Computed properties of BaLuFe2O5 (P4/mmm)

BaLuFe2O5 was derived from BaSmFe2O5 (Pmmm) by replacing Sm by Lu.

Structure relaxed by PBEsol in the program VASP. Also run on that structure: HLE17 (VASP). Relaxed separately: the machine-learned potential SevenNet-0 and r2SCAN (VASP).

Computing times, on virtual CPUs of a shared Intel Xeon server
Method | k-points | One run
PBEsol (VASP) | 9×9×5 | not given
r2SCAN (VASP) | 9×9×5 | not given
HLE17 (VASP) | 9×9×5 | not given
HSE06 (VASP) | 5×5×3 | not given
SevenNet-0 | n/a | under 1 s on 1 CPU
PBEsol+DMFT (w2dynamics) | 10×10×6 | 6 min on 8 CPUs
One run is the wall time to compute the 9-atom cell from scratch, at fixed geometry with those k-points, plus any analysis of its bands, orbitals and charges, which differs between methods. DMFT's k-points and times are for primitive cells, which can have fewer atoms, and one run covers its bands and all the iterations of its loop.

A machine-learned potential finds that this structure, once disturbed, distorts and gains at least 31 meV per atom. PBEsol often misses the gap of magnetic compounds like this one. HLE17 is the meta-GGA TPSS with its exchange raised by a quarter and its correlation halved, for band gaps. The density of states is a broadened average over interpolated bands, and can be 20% or more from the value at the Fermi level itself. The spins were started parallel, and another order may lie lower.

Property | Method and value
Formation energy (eV/atom) | PBEsol gives −2.268
Spin moment per atom (μB) | PBEsol gives 0.76, r2SCAN gives 0.98, HLE17 gives 0.98
Volume per atom (Å³) | PBEsol gives 11.79, SevenNet-0 gives 13.17
Bulk modulus (GPa) | SevenNet-0 gives 115
Density of states at E_F (states/eV per atom) | PBEsol gives 0.41, r2SCAN gives 0.23, HLE17 gives 0.18

It has no band gap in PBEsol, and the states at the Fermi level are mainly Fe d. Dynamical mean-field theory (PBEsol+DMFT in w2dynamics; U = 7.2 eV and J = 0.82 eV on Fe d; a static U of 8 eV on O p; no 4f states) describes the paramagnet at 600 K. Such results depend on U and J, and some true Mott insulators stay metals. The paramagnet is a bad metal, in which d electrons of Fe scatter too strongly to form quasiparticles, so it has no mass enhancement. It has unscreened d moments of up to 4.1 μB.

At 0 K, SevenNet-0 finds it unstable, with imaginary vibration at the zone centre (down to 229i cm⁻¹).

The crystal is tetragonal, P4/mmm (No. 123), with a = 3.835 Å, c = 7.212 Å. Its sites are O 1c (1/2, 1/2, 0), 4i (0, 1/2, 0.308); Fe 2h (1/2, 1/2, 0.280); Ba 1a (0, 0, 0); Lu 1b (0, 0, 1/2).